Relaxed structures: V3W3Cr2

Films of V3W3Cr2 with (010) faces were cut to different thicknesses. Each has the bulk's composition, and bare surfaces. Indices refer to the conventional cell of the ordered crystal (Immm). On the tetragonal axes of the simpler crystal in which V and W aren't told apart, (010) is of the type {110}. The in-plane lattice was held at the bulk's, and all atoms relaxed.

V3W3Cr2 (Immm), relaxed in PBEsol:
{"group": "Immm", "cell": {"a": 4.216, "b": 4.269, "c": 12.039}, "sites": [["Cr", "4i", 0, 0, 0.2492], ["V", "2a", 0, 0, 0], ["V", "4j", 0, 0.5, 0.1282], ["W", "2c", 0, 0, 0.5], ["W", "4j", 0, 0.5, 0.3698]]}

The (010) surface of V3W3Cr2 (Immm), 4.3 Å film, relaxed in r2SCAN:
16
Lattice="12.1078 0 0 0 4.2372 0 0 0 15.1352" pbc="T T F"
W 4.506 0 6.506
W 7.601 0 6.506
V 6.054 2.119 6.513
W 0 2.119 6.568
V 1.568 0 6.688
V 10.54 0 6.688
Cr 3.073 2.119 6.675
Cr 9.035 2.119 6.675
V 4.486 2.119 8.447
V 7.621 2.119 8.447
Cr 2.981 0 8.46
Cr 9.127 0 8.46
V 0 0 8.623
W 6.054 0 8.568
W 1.548 2.119 8.629
W 10.56 2.119 8.629

The (010) surface of V3W3Cr2 (Immm), 4.3 Å film, relaxed in PBEsol:
16
Lattice="12.0392 0 0 0 4.2164 0 0 0 15.1352" pbc="T T F"
W 4.487 0 6.504
W 7.552 0 6.504
V 6.02 2.108 6.532
W 0 2.108 6.574
V 1.561 0 6.698
V 10.478 0 6.698
Cr 3.055 2.108 6.684
Cr 8.985 2.108 6.684
V 4.458 2.108 8.437
V 7.581 2.108 8.437
Cr 2.965 0 8.451
Cr 9.074 0 8.451
V 0 0 8.604
W 6.02 0 8.561
W 1.532 2.108 8.631
W 10.507 2.108 8.631

The (010) surface of V3W3Cr2 (Immm), 6.4 Å film, relaxed in r2SCAN:
24
Lattice="12.1078 0 0 0 4.2372 0 0 0 17.2704" pbc="T T F"
W 4.478 0 6.51
W 7.63 0 6.51
W 0 2.119 6.47
V 6.054 2.119 6.526
V 1.561 0 6.566
V 10.547 0 6.566
Cr 3.056 2.119 6.623
Cr 9.052 2.119 6.623
V 0 0 8.635
Cr 3.03 0 8.635
W 6.054 0 8.635
Cr 9.077 0 8.635
W 1.55 2.119 8.635
V 4.496 2.119 8.635
V 7.612 2.119 8.635
W 10.558 2.119 8.635
Cr 3.056 2.119 10.648
Cr 9.052 2.119 10.648
V 1.561 0 10.705
V 10.547 0 10.705
V 6.054 2.119 10.744
W 4.478 0 10.76
W 7.63 0 10.76
W 0 2.119 10.8

The (010) surface of V3W3Cr2 (Immm), 6.4 Å film, relaxed in PBEsol:
24
Lattice="12.0392 0 0 0 4.2164 0 0 0 17.2704" pbc="T T F"
W 4.451 0 6.52
W 7.588 0 6.52
W 0 2.108 6.485
V 6.02 2.108 6.544
V 1.549 0 6.585
V 10.49 0 6.585
Cr 3.046 2.108 6.642
Cr 8.994 2.108 6.642
V 0 0 8.635
Cr 3.009 0 8.635
W 6.02 0 8.635
Cr 9.03 0 8.635
W 1.54 2.108 8.635
V 4.477 2.108 8.635
V 7.562 2.108 8.635
W 10.499 2.108 8.635
Cr 3.046 2.108 10.628
Cr 8.994 2.108 10.628
V 1.549 0 10.685
V 10.49 0 10.685
V 6.02 2.108 10.727
W 4.451 0 10.751
W 7.588 0 10.751
W 0 2.108 10.785

The (010) surface of V3W3Cr2 (Immm), 8.5 Å film, relaxed in r2SCAN:
32
Lattice="12.1078 0 0 0 4.2372 0 0 0 19.4056" pbc="T T F"
W 4.476 0 6.491
W 7.632 0 6.491
W 0 2.119 6.496
V 6.054 2.119 6.51
V 1.555 0 6.612
V 10.553 0 6.612
Cr 3.052 2.119 6.632
Cr 9.056 2.119 6.632
Cr 3.023 0 8.619
W 6.054 0 8.582
Cr 9.085 0 8.619
W 1.56 2.119 8.645
V 4.494 2.119 8.596
V 7.614 2.119 8.596
W 10.548 2.119 8.645
V 0 0 8.654
V 1.56 0 10.81
W 4.494 0 10.761
W 7.614 0 10.761
V 10.548 0 10.81
W 0 2.119 10.824
Cr 3.031 2.119 10.787
V 6.054 2.119 10.752
Cr 9.077 2.119 10.787
Cr 3.002 0 12.774
Cr 9.106 0 12.774
V 4.499 2.119 12.793
V 7.608 2.119 12.793
V 0 0 12.895
W 6.054 0 12.91
W 1.578 2.119 12.915
W 10.53 2.119 12.915

The (010) surface of V3W3Cr2 (Immm), 8.5 Å film, relaxed in PBEsol:
32
Lattice="12.0392 0 0 0 4.2164 0 0 0 19.4056" pbc="T T F"
W 4.452 0 6.504
W 7.587 0 6.504
W 0 2.108 6.522
V 6.02 2.108 6.532
V 1.546 0 6.636
V 10.493 0 6.636
Cr 3.037 2.108 6.658
Cr 9.002 2.108 6.658
Cr 3.005 0 8.624
W 6.02 0 8.588
Cr 9.034 0 8.624
V 4.475 2.108 8.599
V 7.565 2.108 8.599
V 0 0 8.661
W 1.55 2.108 8.656
W 10.489 2.108 8.656
W 4.469 0 10.75
W 7.57 0 10.75
V 6.02 2.108 10.744
V 1.545 0 10.807
V 10.494 0 10.807
W 0 2.108 10.817
Cr 3.015 2.108 10.782
Cr 9.025 2.108 10.782
Cr 2.982 0 12.748
Cr 9.057 0 12.748
V 4.474 2.108 12.77
V 7.566 2.108 12.77
V 0 0 12.874
W 6.02 0 12.883
W 1.568 2.108 12.901
W 10.472 2.108 12.901

The (010) surface of V3W3Cr2 (Immm), 10.7 Å film, relaxed in r2SCAN:
40
Lattice="12.1078 0 0 0 4.2372 0 0 0 21.5408" pbc="T T F"
W 4.478 0 6.498
W 7.63 0 6.498
W 0 2.119 6.462
V 6.054 2.119 6.519
V 1.556 0 6.573
V 10.552 0 6.573
Cr 3.058 2.119 6.617
Cr 9.05 2.119 6.617
V 0 0 8.616
Cr 3.025 0 8.621
W 6.054 0 8.6
Cr 9.082 0 8.621
W 1.562 2.119 8.618
V 4.495 2.119 8.618
V 7.613 2.119 8.618
W 10.546 2.119 8.618
V 1.558 0 10.77
W 4.48 0 10.77
W 7.627 0 10.77
V 10.55 0 10.77
W 0 2.119 10.77
Cr 3.039 2.119 10.77
V 6.054 2.119 10.77
Cr 9.069 2.119 10.77
V 0 0 12.925
Cr 3.025 0 12.919
W 6.054 0 12.941
Cr 9.082 0 12.919
W 1.562 2.119 12.922
V 4.495 2.119 12.923
V 7.613 2.119 12.923
W 10.546 2.119 12.922
Cr 3.058 2.119 14.923
Cr 9.05 2.119 14.923
V 1.556 0 14.968
W 4.478 0 15.043
W 7.63 0 15.043
V 10.552 0 14.968
V 6.054 2.119 15.022
W 0 2.119 15.079

The (010) surface of V3W3Cr2 (Immm), 10.7 Å film, relaxed in PBEsol:
40
Lattice="12.0392 0 0 0 4.2164 0 0 0 21.5408" pbc="T T F"
W 4.453 0 6.523
W 7.586 0 6.523
W 0 2.108 6.495
V 1.546 0 6.603
V 10.493 0 6.603
Cr 3.043 2.108 6.649
V 6.02 2.108 6.551
Cr 8.996 2.108 6.649
V 0 0 8.629
Cr 3.008 0 8.634
W 6.02 0 8.616
Cr 9.032 0 8.634
W 1.552 2.108 8.634
V 4.476 2.108 8.631
V 7.564 2.108 8.631
W 10.487 2.108 8.634
V 1.544 0 10.77
W 4.455 0 10.77
W 7.584 0 10.77
V 10.495 0 10.77
W 0 2.108 10.77
Cr 3.021 2.108 10.77
V 6.02 2.108 10.77
Cr 9.018 2.108 10.77
V 0 0 12.912
Cr 3.008 0 12.907
W 6.02 0 12.925
Cr 9.032 0 12.907
W 1.552 2.108 12.907
V 4.476 2.108 12.91
V 7.564 2.108 12.91
W 10.487 2.108 12.907
V 1.546 0 14.938
V 10.493 0 14.938
Cr 3.043 2.108 14.892
Cr 8.996 2.108 14.892
W 4.453 0 15.018
W 7.586 0 15.018
W 0 2.108 15.046
V 6.02 2.108 14.99
